Relaxed structures: SiC

A uniaxial stress strained SiC along [11-20]. Positive strain is tensile. The atoms and the rest of the lattice relaxed, so that the only stress is the imposed one.

SiC (P3m1), -0.5% uniaxial strain along [11-20], relaxed in HSE06:
{"group": "Cm", "cell": {"a": 5.329, "b": 3.058, "c": 67.884, "beta": 90.01}, "sites": [["C", "2a", 0, 0, 0.0277], ["C", "2a", 0.0003, 0, 0.1019], ["C", "2a", 0.0009, 0, 0.2501], ["C", "2a", 0.0014, 0, 0.4723], ["C", "2a", 0.0017, 0, 0.6945], ["C", "2a", 0.1654, 0.5, 0.176], ["C", "2a", 0.1659, 0.5, 0.3241], ["C", "2a", 0.166, 0.5, 0.3982], ["C", "2a", 0.1663, 0.5, 0.5463], ["C", "2a", 0.1663, 0.5, 0.6204], ["C", "2a", 0.1667, 0.5, 0.7685], ["C", "2a", 0.1669, 0.5, 0.8425], ["C", "2a", 0.1672, 0.5, 0.9167], ["C", "2a", 0.1678, 0.5, 0.0649], ["C", "2a", 0.3322, 0, 0.9908], ["C", "2a", 0.3329, 0, 0.1389], ["C", "2a", 0.3331, 0, 0.2129], ["C", "2a", 0.3334, 0, 0.2871], ["C", "2a", 0.3336, 0, 0.4352], ["C", "2a", 0.3338, 0, 0.5093], ["C", "2a", 0.334, 0, 0.6574], ["C", "2a", 0.3342, 0, 0.7315], ["C", "2a", 0.3347, 0, 0.8797], ["C", "2a", 0.4983, 0.5, 0.3612], ["C", "2a", 0.4987, 0.5, 0.5834], ["C", "2a", 0.4992, 0.5, 0.8056], ["C", "2a", 0.4997, 0.5, 0.9537], ["Si", "2a", 0, 0, 0.9259], ["Si", "2a", 0.0003, 0, 0.2222], ["Si", "2a", 0.0006, 0, 0.0741], ["Si", "2a", 0.0009, 0, 0.4444], ["Si", "2a", 0.0012, 0, 0.6667], ["Si", "2a", 0.1655, 0.5, 0.3704], ["Si", "2a", 0.1657, 0.5, 0.1482], ["Si", "2a", 0.1659, 0.5, 0.5926], ["Si", "2a", 0.1662, 0.5, 0.2963], ["Si", "2a", 0.1664, 0.5, 0.8148], ["Si", "2a", 0.1666, 0.5, 0.5185], ["Si", "2a", 0.167, 0.5, 0.7407], ["Si", "2a", 0.1672, 0.5, 0.037], ["Si", "2a", 0.1675, 0.5, 0.8889], ["Si", "2a", 0.3326, 0, 0.963], ["Si", "2a", 0.3326, 0, 0.1852], ["Si", "2a", 0.3332, 0, 0.1111], ["Si", "2a", 0.3332, 0, 0.4074], ["Si", "2a", 0.3336, 0, 0.6296], ["Si", "2a", 0.3337, 0, 0.2593], ["Si", "2a", 0.3341, 0, 0.8518], ["Si", "2a", 0.3341, 0, 0.4815], ["Si", "2a", 0.3345, 0, 0.7037], ["Si", "2a", 0.4987, 0.5, 0.3333], ["Si", "2a", 0.4991, 0.5, 0.5555], ["Si", "2a", 0.4995, 0.5, 0], ["Si", "2a", 0.4995, 0.5, 0.7778]]}

SiC (P3m1), -0.5% uniaxial strain along [11-20], relaxed in PBEsol:
{"group": "Cm", "cell": {"a": 5.338, "b": 3.063, "c": 68.013, "beta": 90.01}, "sites": [["C", "2a", 0, 0, 0.0277], ["C", "2a", 0.0004, 0, 0.1019], ["C", "2a", 0.0011, 0, 0.2501], ["C", "2a", 0.0014, 0, 0.4723], ["C", "2a", 0.0017, 0, 0.6945], ["C", "2a", 0.1654, 0.5, 0.176], ["C", "2a", 0.166, 0.5, 0.3241], ["C", "2a", 0.1661, 0.5, 0.3982], ["C", "2a", 0.1662, 0.5, 0.5463], ["C", "2a", 0.1662, 0.5, 0.6204], ["C", "2a", 0.1666, 0.5, 0.7684], ["C", "2a", 0.1668, 0.5, 0.8425], ["C", "2a", 0.1671, 0.5, 0.9167], ["C", "2a", 0.1679, 0.5, 0.0649], ["C", "2a", 0.3322, 0, 0.9908], ["C", "2a", 0.333, 0, 0.1389], ["C", "2a", 0.3332, 0, 0.2129], ["C", "2a", 0.3335, 0, 0.2871], ["C", "2a", 0.3337, 0, 0.4351], ["C", "2a", 0.3338, 0, 0.5093], ["C", "2a", 0.3339, 0, 0.6573], ["C", "2a", 0.3341, 0, 0.7315], ["C", "2a", 0.3346, 0, 0.8797], ["C", "2a", 0.4983, 0.5, 0.3612], ["C", "2a", 0.4985, 0.5, 0.5834], ["C", "2a", 0.499, 0.5, 0.8056], ["C", "2a", 0.4997, 0.5, 0.9536], ["Si", "2a", 0.0005, 0, 0.2223], ["Si", "2a", 0.0007, 0, 0.0741], ["Si", "2a", 0.001, 0, 0.4445], ["Si", "2a", 0.0012, 0, 0.6666], ["Si", "2a", 0.1656, 0.5, 0.3704], ["Si", "2a", 0.1658, 0.5, 0.1482], ["Si", "2a", 0.1658, 0.5, 0.5926], ["Si", "2a", 0.1663, 0.5, 0.8148], ["Si", "2a", 0.1663, 0.5, 0.2963], ["Si", "2a", 0.1666, 0.5, 0.5185], ["Si", "2a", 0.1669, 0.5, 0.7407], ["Si", "2a", 0.1673, 0.5, 0.037], ["Si", "2a", 0.1674, 0.5, 0.8889], ["Si", "2a", 0.3325, 0, 0.9629], ["Si", "2a", 0.3327, 0, 0.1852], ["Si", "2a", 0.3332, 0, 0.1111], ["Si", "2a", 0.3333, 0, 0.4074], ["Si", "2a", 0.3335, 0, 0.6296], ["Si", "2a", 0.3338, 0, 0.2593], ["Si", "2a", 0.334, 0, 0.8518], ["Si", "2a", 0.3342, 0, 0.4815], ["Si", "2a", 0.3344, 0, 0.7037], ["Si", "2a", 0.4988, 0.5, 0.3333], ["Si", "2a", 0.499, 0.5, 0.5555], ["Si", "2a", 0.4994, 0.5, 0.7778], ["Si", "2a", 0.4995, 0.5, 0], ["Si", "2a", 0.4999, 0.5, 0.9259]]}

SiC (P3m1), -0.5% uniaxial strain along [11-20], relaxed in r2SCAN:
{"group": "Cm", "cell": {"a": 5.337, "b": 3.063, "c": 68.011, "beta": 90.01}, "sites": [["C", "2a", 0, 0, 0.0277], ["C", "2a", 0.0004, 0, 0.1019], ["C", "2a", 0.0009, 0, 0.2501], ["C", "2a", 0.0013, 0, 0.4723], ["C", "2a", 0.0016, 0, 0.6945], ["C", "2a", 0.1654, 0.5, 0.176], ["C", "2a", 0.1659, 0.5, 0.324], ["C", "2a", 0.166, 0.5, 0.3982], ["C", "2a", 0.1662, 0.5, 0.5462], ["C", "2a", 0.1663, 0.5, 0.6204], ["C", "2a", 0.1666, 0.5, 0.7684], ["C", "2a", 0.1669, 0.5, 0.8425], ["C", "2a", 0.1671, 0.5, 0.9167], ["C", "2a", 0.1678, 0.5, 0.0649], ["C", "2a", 0.3323, 0, 0.9908], ["C", "2a", 0.3329, 0, 0.1388], ["C", "2a", 0.3332, 0, 0.2129], ["C", "2a", 0.3334, 0, 0.2871], ["C", "2a", 0.3337, 0, 0.4351], ["C", "2a", 0.3338, 0, 0.5093], ["C", "2a", 0.334, 0, 0.6573], ["C", "2a", 0.3341, 0, 0.7315], ["C", "2a", 0.3346, 0, 0.8797], ["C", "2a", 0.4984, 0.5, 0.3612], ["C", "2a", 0.4987, 0.5, 0.5834], ["C", "2a", 0.4991, 0.5, 0.8056], ["C", "2a", 0.4997, 0.5, 0.9536], ["Si", "2a", 0, 0, 0.9259], ["Si", "2a", 0.0004, 0, 0.2223], ["Si", "2a", 0.0006, 0, 0.0741], ["Si", "2a", 0.0009, 0, 0.4444], ["Si", "2a", 0.0011, 0, 0.6666], ["Si", "2a", 0.1656, 0.5, 0.3704], ["Si", "2a", 0.1658, 0.5, 0.1482], ["Si", "2a", 0.1659, 0.5, 0.5926], ["Si", "2a", 0.1663, 0.5, 0.2963], ["Si", "2a", 0.1664, 0.5, 0.8148], ["Si", "2a", 0.1666, 0.5, 0.5185], ["Si", "2a", 0.167, 0.5, 0.7407], ["Si", "2a", 0.1672, 0.5, 0.037], ["Si", "2a", 0.1674, 0.5, 0.8889], ["Si", "2a", 0.3326, 0, 0.9629], ["Si", "2a", 0.3327, 0, 0.1852], ["Si", "2a", 0.3332, 0, 0.1111], ["Si", "2a", 0.3332, 0, 0.4074], ["Si", "2a", 0.3335, 0, 0.6296], ["Si", "2a", 0.3337, 0, 0.2593], ["Si", "2a", 0.3341, 0, 0.8518], ["Si", "2a", 0.3341, 0, 0.4815], ["Si", "2a", 0.3345, 0, 0.7037], ["Si", "2a", 0.4988, 0.5, 0.3333], ["Si", "2a", 0.4991, 0.5, 0.5555], ["Si", "2a", 0.4995, 0.5, 0.7777], ["Si", "2a", 0.4995, 0.5, 0]]}

SiC (P3m1), -0.5% uniaxial strain along [11-20], relaxed in r2SCAN+D4:
{"group": "Cm", "cell": {"a": 5.325, "b": 3.056, "c": 67.859, "beta": 90.01}, "sites": [["C", "2a", 0, 0, 0.0277], ["C", "2a", 0.0003, 0, 0.1019], ["C", "2a", 0.0008, 0, 0.2501], ["C", "2a", 0.0013, 0, 0.4723], ["C", "2a", 0.0018, 0, 0.6945], ["C", "2a", 0.1653, 0.5, 0.176], ["C", "2a", 0.1658, 0.5, 0.324], ["C", "2a", 0.166, 0.5, 0.3982], ["C", "2a", 0.1663, 0.5, 0.5462], ["C", "2a", 0.1664, 0.5, 0.6204], ["C", "2a", 0.1667, 0.5, 0.7684], ["C", "2a", 0.1669, 0.5, 0.8425], ["C", "2a", 0.1672, 0.5, 0.9167], ["C", "2a", 0.1678, 0.5, 0.0649], ["C", "2a", 0.3323, 0, 0.9908], ["C", "2a", 0.3328, 0, 0.1388], ["C", "2a", 0.3331, 0, 0.2129], ["C", "2a", 0.3333, 0, 0.2871], ["C", "2a", 0.3336, 0, 0.4351], ["C", "2a", 0.3338, 0, 0.5093], ["C", "2a", 0.3341, 0, 0.6573], ["C", "2a", 0.3342, 0, 0.7315], ["C", "2a", 0.3347, 0, 0.8797], ["C", "2a", 0.4983, 0.5, 0.3612], ["C", "2a", 0.4987, 0.5, 0.5834], ["C", "2a", 0.4992, 0.5, 0.8056], ["C", "2a", 0.4997, 0.5, 0.9536], ["Si", "2a", 0.0001, 0, 0.9259], ["Si", "2a", 0.0003, 0, 0.2223], ["Si", "2a", 0.0006, 0, 0.0741], ["Si", "2a", 0.0008, 0, 0.4445], ["Si", "2a", 0.0013, 0, 0.6666], ["Si", "2a", 0.1655, 0.5, 0.3704], ["Si", "2a", 0.1657, 0.5, 0.1482], ["Si", "2a", 0.1659, 0.5, 0.5926], ["Si", "2a", 0.1661, 0.5, 0.2963], ["Si", "2a", 0.1664, 0.5, 0.8148], ["Si", "2a", 0.1666, 0.5, 0.5185], ["Si", "2a", 0.1671, 0.5, 0.7407], ["Si", "2a", 0.1672, 0.5, 0.037], ["Si", "2a", 0.1675, 0.5, 0.8889], ["Si", "2a", 0.3326, 0, 0.1852], ["Si", "2a", 0.3326, 0, 0.9629], ["Si", "2a", 0.3332, 0, 0.1111], ["Si", "2a", 0.3332, 0, 0.4074], ["Si", "2a", 0.3336, 0, 0.6296], ["Si", "2a", 0.3336, 0, 0.2593], ["Si", "2a", 0.3341, 0, 0.4815], ["Si", "2a", 0.3342, 0, 0.8518], ["Si", "2a", 0.3346, 0, 0.7037], ["Si", "2a", 0.4986, 0.5, 0.3333], ["Si", "2a", 0.4991, 0.5, 0.5555], ["Si", "2a", 0.4995, 0.5, 0], ["Si", "2a", 0.4996, 0.5, 0.7777]]}

SiC (P3m1), +0.5% uniaxial strain along [11-20], relaxed in HSE06:
{"group": "Cm", "cell": {"a": 5.318, "b": 3.089, "c": 67.83, "beta": 90.01}, "sites": [["C", "2a", 0, 0, 0.0278], ["C", "2a", 0.0003, 0, 0.1019], ["C", "2a", 0.0009, 0, 0.2501], ["C", "2a", 0.0014, 0, 0.4723], ["C", "2a", 0.0018, 0, 0.6945], ["C", "2a", 0.1656, 0.5, 0.9908], ["C", "2a", 0.1662, 0.5, 0.1389], ["C", "2a", 0.1665, 0.5, 0.213], ["C", "2a", 0.1667, 0.5, 0.2871], ["C", "2a", 0.167, 0.5, 0.4352], ["C", "2a", 0.1671, 0.5, 0.5093], ["C", "2a", 0.1674, 0.5, 0.6574], ["C", "2a", 0.1675, 0.5, 0.7315], ["C", "2a", 0.168, 0.5, 0.8797], ["C", "2a", 0.332, 0, 0.176], ["C", "2a", 0.3325, 0, 0.3241], ["C", "2a", 0.3326, 0, 0.3982], ["C", "2a", 0.3329, 0, 0.5463], ["C", "2a", 0.333, 0, 0.6204], ["C", "2a", 0.3334, 0, 0.7685], ["C", "2a", 0.3336, 0, 0.8426], ["C", "2a", 0.3339, 0, 0.9167], ["C", "2a", 0.3345, 0, 0.0649], ["C", "2a", 0.4983, 0.5, 0.3612], ["C", "2a", 0.4986, 0.5, 0.5834], ["C", "2a", 0.4992, 0.5, 0.8056], ["C", "2a", 0.4997, 0.5, 0.9537], ["Si", "2a", 0, 0, 0.9259], ["Si", "2a", 0.0003, 0, 0.2222], ["Si", "2a", 0.0006, 0, 0.0741], ["Si", "2a", 0.0009, 0, 0.4444], ["Si", "2a", 0.0012, 0, 0.6666], ["Si", "2a", 0.1659, 0.5, 0.9629], ["Si", "2a", 0.1659, 0.5, 0.1852], ["Si", "2a", 0.1665, 0.5, 0.1111], ["Si", "2a", 0.1665, 0.5, 0.4074], ["Si", "2a", 0.1669, 0.5, 0.6296], ["Si", "2a", 0.167, 0.5, 0.2593], ["Si", "2a", 0.1675, 0.5, 0.8518], ["Si", "2a", 0.1675, 0.5, 0.4815], ["Si", "2a", 0.1679, 0.5, 0.7037], ["Si", "2a", 0.3322, 0, 0.3704], ["Si", "2a", 0.3324, 0, 0.1481], ["Si", "2a", 0.3326, 0, 0.5926], ["Si", "2a", 0.3328, 0, 0.2963], ["Si", "2a", 0.3331, 0, 0.8148], ["Si", "2a", 0.3333, 0, 0.5185], ["Si", "2a", 0.3337, 0, 0.7407], ["Si", "2a", 0.3339, 0, 0.037], ["Si", "2a", 0.3342, 0, 0.8889], ["Si", "2a", 0.4987, 0.5, 0.3333], ["Si", "2a", 0.4991, 0.5, 0.5555], ["Si", "2a", 0.4995, 0.5, 0], ["Si", "2a", 0.4995, 0.5, 0.7777]]}

SiC (P3m1), +0.5% uniaxial strain along [11-20], relaxed in PBEsol:
{"group": "Cm", "cell": {"a": 5.327, "b": 3.094, "c": 67.957, "beta": 90.01}, "sites": [["C", "2a", 0, 0, 0.0278], ["C", "2a", 0.0004, 0, 0.1019], ["C", "2a", 0.0011, 0, 0.2501], ["C", "2a", 0.0015, 0, 0.4723], ["C", "2a", 0.0017, 0, 0.6945], ["C", "2a", 0.1655, 0.5, 0.9908], ["C", "2a", 0.1663, 0.5, 0.1389], ["C", "2a", 0.1666, 0.5, 0.213], ["C", "2a", 0.1668, 0.5, 0.2871], ["C", "2a", 0.1671, 0.5, 0.4352], ["C", "2a", 0.1672, 0.5, 0.5093], ["C", "2a", 0.1673, 0.5, 0.6574], ["C", "2a", 0.1674, 0.5, 0.7315], ["C", "2a", 0.168, 0.5, 0.8797], ["C", "2a", 0.3321, 0, 0.176], ["C", "2a", 0.3326, 0, 0.3241], ["C", "2a", 0.3327, 0, 0.3982], ["C", "2a", 0.3329, 0, 0.5463], ["C", "2a", 0.3329, 0, 0.6204], ["C", "2a", 0.3332, 0, 0.7685], ["C", "2a", 0.3335, 0, 0.8426], ["C", "2a", 0.3338, 0, 0.9167], ["C", "2a", 0.3346, 0, 0.0649], ["C", "2a", 0.4983, 0.5, 0.3612], ["C", "2a", 0.4985, 0.5, 0.5834], ["C", "2a", 0.499, 0.5, 0.8056], ["C", "2a", 0.4997, 0.5, 0.9537], ["Si", "2a", 0.0005, 0, 0.2222], ["Si", "2a", 0.0007, 0, 0.0741], ["Si", "2a", 0.001, 0, 0.4444], ["Si", "2a", 0.0012, 0, 0.6666], ["Si", "2a", 0.1658, 0.5, 0.9629], ["Si", "2a", 0.166, 0.5, 0.1852], ["Si", "2a", 0.1666, 0.5, 0.1111], ["Si", "2a", 0.1666, 0.5, 0.4074], ["Si", "2a", 0.1668, 0.5, 0.6296], ["Si", "2a", 0.1672, 0.5, 0.2593], ["Si", "2a", 0.1674, 0.5, 0.8518], ["Si", "2a", 0.1676, 0.5, 0.4815], ["Si", "2a", 0.1678, 0.5, 0.7037], ["Si", "2a", 0.3323, 0, 0.3704], ["Si", "2a", 0.3324, 0, 0.1481], ["Si", "2a", 0.3325, 0, 0.5926], ["Si", "2a", 0.3329, 0, 0.8148], ["Si", "2a", 0.333, 0, 0.2963], ["Si", "2a", 0.3333, 0, 0.5185], ["Si", "2a", 0.3336, 0, 0.7407], ["Si", "2a", 0.334, 0, 0.037], ["Si", "2a", 0.3341, 0, 0.8889], ["Si", "2a", 0.4988, 0.5, "1/3"], ["Si", "2a", 0.499, 0.5, 0.5555], ["Si", "2a", 0.4993, 0.5, 0.7777], ["Si", "2a", 0.4994, 0.5, 0], ["Si", "2a", 0.4999, 0.5, 0.9259]]}

SiC (P3m1), +0.5% uniaxial strain along [11-20], relaxed in r2SCAN:
{"group": "Cm", "cell": {"a": 5.326, "b": 3.094, "c": 67.963, "beta": 90.01}, "sites": [["C", "2a", 0, 0, 0.0278], ["C", "2a", 0.0004, 0, 0.1019], ["C", "2a", 0.0009, 0, 0.2501], ["C", "2a", 0.0013, 0, 0.4723], ["C", "2a", 0.0016, 0, 0.6945], ["C", "2a", 0.1656, 0.5, 0.9908], ["C", "2a", 0.1663, 0.5, 0.1389], ["C", "2a", 0.1665, 0.5, 0.213], ["C", "2a", 0.1667, 0.5, 0.2871], ["C", "2a", 0.167, 0.5, 0.4352], ["C", "2a", 0.1671, 0.5, 0.5093], ["C", "2a", 0.1673, 0.5, 0.6574], ["C", "2a", 0.1674, 0.5, 0.7315], ["C", "2a", 0.1679, 0.5, 0.8797], ["C", "2a", 0.3321, 0, 0.176], ["C", "2a", 0.3326, 0, 0.3241], ["C", "2a", 0.3327, 0, 0.3982], ["C", "2a", 0.3329, 0, 0.5463], ["C", "2a", 0.333, 0, 0.6204], ["C", "2a", 0.3333, 0, 0.7685], ["C", "2a", 0.3335, 0, 0.8426], ["C", "2a", 0.3338, 0, 0.9167], ["C", "2a", 0.3345, 0, 0.0649], ["C", "2a", 0.4984, 0.5, 0.3612], ["C", "2a", 0.4987, 0.5, 0.5834], ["C", "2a", 0.4991, 0.5, 0.8056], ["C", "2a", 0.4997, 0.5, 0.9537], ["Si", "2a", 0, 0, 0.9259], ["Si", "2a", 0.0004, 0, 0.2222], ["Si", "2a", 0.0006, 0, 0.0741], ["Si", "2a", 0.0009, 0, 0.4444], ["Si", "2a", 0.0011, 0, 0.6666], ["Si", "2a", 0.1659, 0.5, 0.9629], ["Si", "2a", 0.166, 0.5, 0.1852], ["Si", "2a", 0.1666, 0.5, 0.1111], ["Si", "2a", 0.1666, 0.5, 0.4074], ["Si", "2a", 0.1668, 0.5, 0.6296], ["Si", "2a", 0.1671, 0.5, 0.2593], ["Si", "2a", 0.1674, 0.5, 0.8518], ["Si", "2a", 0.1675, 0.5, 0.4815], ["Si", "2a", 0.1678, 0.5, 0.7037], ["Si", "2a", 0.3323, 0, 0.3704], ["Si", "2a", 0.3325, 0, 0.1481], ["Si", "2a", 0.3325, 0, 0.5926], ["Si", "2a", 0.3329, 0, 0.2963], ["Si", "2a", 0.333, 0, 0.8148], ["Si", "2a", 0.3333, 0, 0.5185], ["Si", "2a", 0.3336, 0, 0.7407], ["Si", "2a", 0.3339, 0, 0.037], ["Si", "2a", 0.3341, 0, 0.8889], ["Si", "2a", 0.4988, 0.5, 0.3333], ["Si", "2a", 0.4991, 0.5, 0.5555], ["Si", "2a", 0.4995, 0.5, 0], ["Si", "2a", 0.4995, 0.5, 0.7777]]}

SiC (P3m1), +0.5% uniaxial strain along [11-20], relaxed in r2SCAN+D4:
{"group": "Cm", "cell": {"a": 5.315, "b": 3.087, "c": 67.81, "beta": 90.01}, "sites": [["C", "2a", 0, 0, 0.0278], ["C", "2a", 0.0003, 0, 0.1019], ["C", "2a", 0.0008, 0, 0.2501], ["C", "2a", 0.0013, 0, 0.4723], ["C", "2a", 0.0018, 0, 0.6945], ["C", "2a", 0.1656, 0.5, 0.9908], ["C", "2a", 0.1662, 0.5, 0.1389], ["C", "2a", 0.1664, 0.5, 0.213], ["C", "2a", 0.1666, 0.5, 0.2871], ["C", "2a", 0.167, 0.5, 0.4352], ["C", "2a", 0.1671, 0.5, 0.5093], ["C", "2a", 0.1674, 0.5, 0.6574], ["C", "2a", 0.1676, 0.5, 0.7315], ["C", "2a", 0.168, 0.5, 0.8797], ["C", "2a", 0.332, 0, 0.176], ["C", "2a", 0.3325, 0, 0.3241], ["C", "2a", 0.3326, 0, 0.3982], ["C", "2a", 0.3329, 0, 0.5463], ["C", "2a", 0.333, 0, 0.6204], ["C", "2a", 0.3334, 0, 0.7685], ["C", "2a", 0.3336, 0, 0.8426], ["C", "2a", 0.3339, 0, 0.9167], ["C", "2a", 0.3345, 0, 0.0649], ["C", "2a", 0.4983, 0.5, 0.3612], ["C", "2a", 0.4987, 0.5, 0.5834], ["C", "2a", 0.4992, 0.5, 0.8056], ["C", "2a", 0.4997, 0.5, 0.9537], ["Si", "2a", 0.0001, 0, 0.9259], ["Si", "2a", 0.0003, 0, 0.2222], ["Si", "2a", 0.0006, 0, 0.0741], ["Si", "2a", 0.0008, 0, 0.4444], ["Si", "2a", 0.0013, 0, 0.6666], ["Si", "2a", 0.1659, 0.5, 0.1852], ["Si", "2a", 0.1659, 0.5, 0.9629], ["Si", "2a", 0.1665, 0.5, 0.4074], ["Si", "2a", 0.1665, 0.5, 0.1111], ["Si", "2a", 0.1669, 0.5, 0.6296], ["Si", "2a", 0.167, 0.5, 0.2593], ["Si", "2a", 0.1675, 0.5, 0.4815], ["Si", "2a", 0.1675, 0.5, 0.8518], ["Si", "2a", 0.1679, 0.5, 0.7037], ["Si", "2a", 0.3322, 0, 0.3704], ["Si", "2a", 0.3324, 0, 0.1481], ["Si", "2a", 0.3326, 0, 0.5926], ["Si", "2a", 0.3328, 0, 0.2963], ["Si", "2a", 0.3331, 0, 0.8148], ["Si", "2a", 0.3333, 0, 0.5185], ["Si", "2a", 0.3337, 0, 0.7407], ["Si", "2a", 0.3339, 0, 0.037], ["Si", "2a", 0.3342, 0, 0.8889], ["Si", "2a", 0.4986, 0.5, 0.3333], ["Si", "2a", 0.4991, 0.5, 0.5555], ["Si", "2a", 0.4995, 0.5, 0], ["Si", "2a", 0.4996, 0.5, 0.7777]]}

SiC (P3m1), +1% uniaxial strain along [11-20], relaxed in HSE06:
{"group": "Cm", "cell": {"a": 5.312, "b": 3.104, "c": 67.802, "beta": 90.03}, "sites": [["C", "2a", 0, 0, 0.0278], ["C", "2a", 0.0007, 0, 0.1019], ["C", "2a", 0.0018, 0, 0.2501], ["C", "2a", 0.0027, 0, 0.4723], ["C", "2a", 0.0035, 0, 0.6945], ["C", "2a", 0.1645, 0.5, 0.9908], ["C", "2a", 0.1657, 0.5, 0.1389], ["C", "2a", 0.1662, 0.5, 0.213], ["C", "2a", 0.1667, 0.5, 0.2871], ["C", "2a", 0.1673, 0.5, 0.4352], ["C", "2a", 0.1676, 0.5, 0.5093], ["C", "2a", 0.1681, 0.5, 0.6574], ["C", "2a", 0.1684, 0.5, 0.7315], ["C", "2a", 0.1694, 0.5, 0.8797], ["C", "2a", 0.3307, 0, 0.176], ["C", "2a", 0.3317, 0, 0.3241], ["C", "2a", 0.332, 0, 0.3982], ["C", "2a", 0.3325, 0, 0.5463], ["C", "2a", 0.3327, 0, 0.6204], ["C", "2a", 0.3334, 0, 0.7685], ["C", "2a", 0.3338, 0, 0.8426], ["C", "2a", 0.3344, 0, 0.9167], ["C", "2a", 0.3356, 0, 0.0649], ["C", "2a", 0.4965, 0.5, 0.3612], ["C", "2a", 0.4973, 0.5, 0.5834], ["C", "2a", 0.4983, 0.5, 0.8056], ["C", "2a", 0.4994, 0.5, 0.9537], ["Si", "2a", 0.0001, 0, 0.9259], ["Si", "2a", 0.0007, 0, 0.2222], ["Si", "2a", 0.0013, 0, 0.0741], ["Si", "2a", 0.0017, 0, 0.4444], ["Si", "2a", 0.0025, 0, 0.6666], ["Si", "2a", 0.1651, 0.5, 0.9629], ["Si", "2a", 0.1652, 0.5, 0.1852], ["Si", "2a", 0.1664, 0.5, 0.1111], ["Si", "2a", 0.1664, 0.5, 0.4074], ["Si", "2a", 0.1671, 0.5, 0.6296], ["Si", "2a", 0.1674, 0.5, 0.2593], ["Si", "2a", 0.1683, 0.5, 0.8518], ["Si", "2a", 0.1683, 0.5, 0.4815], ["Si", "2a", 0.1691, 0.5, 0.7037], ["Si", "2a", 0.331, 0, 0.3704], ["Si", "2a", 0.3314, 0, 0.1481], ["Si", "2a", 0.3318, 0, 0.5926], ["Si", "2a", 0.3324, 0, 0.2963], ["Si", "2a", 0.3328, 0, 0.8148], ["Si", "2a", 0.3332, 0, 0.5185], ["Si", "2a", 0.3341, 0, 0.7407], ["Si", "2a", 0.3345, 0, 0.037], ["Si", "2a", 0.335, 0, 0.8889], ["Si", "2a", 0.4973, 0.5, 0.3333], ["Si", "2a", 0.4981, 0.5, 0.5555], ["Si", "2a", 0.4989, 0.5, 0], ["Si", "2a", 0.499, 0.5, 0.7777]]}

SiC (P3m1), +1% uniaxial strain along [11-20], relaxed in PBEsol:
{"group": "Cm", "cell": {"a": 5.321, "b": 3.11, "c": 67.927, "beta": 90.03}, "sites": [["C", "2a", 0.0001, 0, 0.0278], ["C", "2a", 0.0008, 0, 0.1019], ["C", "2a", 0.0021, 0, 0.2501], ["C", "2a", 0.0029, 0, 0.4723], ["C", "2a", 0.0034, 0, 0.6945], ["C", "2a", 0.1643, 0.5, 0.9908], ["C", "2a", 0.1659, 0.5, 0.1389], ["C", "2a", 0.1665, 0.5, 0.213], ["C", "2a", 0.167, 0.5, 0.2871], ["C", "2a", 0.1675, 0.5, 0.4352], ["C", "2a", 0.1676, 0.5, 0.5093], ["C", "2a", 0.1679, 0.5, 0.6574], ["C", "2a", 0.1682, 0.5, 0.7315], ["C", "2a", 0.1693, 0.5, 0.8797], ["C", "2a", 0.3308, 0, 0.176], ["C", "2a", 0.3319, 0, 0.3241], ["C", "2a", 0.3321, 0, 0.3982], ["C", "2a", 0.3324, 0, 0.5463], ["C", "2a", 0.3325, 0, 0.6204], ["C", "2a", 0.3331, 0, 0.7685], ["C", "2a", 0.3336, 0, 0.8426], ["C", "2a", 0.3343, 0, 0.9167], ["C", "2a", 0.3358, 0, 0.0649], ["C", "2a", 0.4967, 0.5, 0.3612], ["C", "2a", 0.4971, 0.5, 0.5834], ["C", "2a", 0.4979, 0.5, 0.8056], ["C", "2a", 0.4993, 0.5, 0.9537], ["Si", "2a", 0.001, 0, 0.2222], ["Si", "2a", 0.0014, 0, 0.0741], ["Si", "2a", 0.002, 0, 0.4444], ["Si", "2a", 0.0023, 0, 0.6666], ["Si", "2a", 0.1649, 0.5, 0.9629], ["Si", "2a", 0.1654, 0.5, 0.1852], ["Si", "2a", 0.1665, 0.5, 0.1111], ["Si", "2a", 0.1666, 0.5, 0.4074], ["Si", "2a", 0.1669, 0.5, 0.6296], ["Si", "2a", 0.1677, 0.5, 0.2593], ["Si", "2a", 0.1681, 0.5, 0.8518], ["Si", "2a", 0.1685, 0.5, 0.4815], ["Si", "2a", 0.1689, 0.5, 0.7037], ["Si", "2a", 0.3312, 0, 0.3704], ["Si", "2a", 0.3315, 0, 0.1481], ["Si", "2a", 0.3316, 0, 0.5926], ["Si", "2a", 0.3325, 0, 0.8148], ["Si", "2a", 0.3326, 0, 0.2963], ["Si", "2a", 0.3332, 0, 0.5185], ["Si", "2a", 0.3338, 0, 0.7407], ["Si", "2a", 0.3346, 0, 0.037], ["Si", "2a", 0.3348, 0, 0.8889], ["Si", "2a", 0.4975, 0.5, 0.3333], ["Si", "2a", 0.498, 0.5, 0.5555], ["Si", "2a", 0.4987, 0.5, 0.7777], ["Si", "2a", 0.4989, 0.5, 0], ["Si", "2a", 0.4999, 0.5, 0.9259]]}
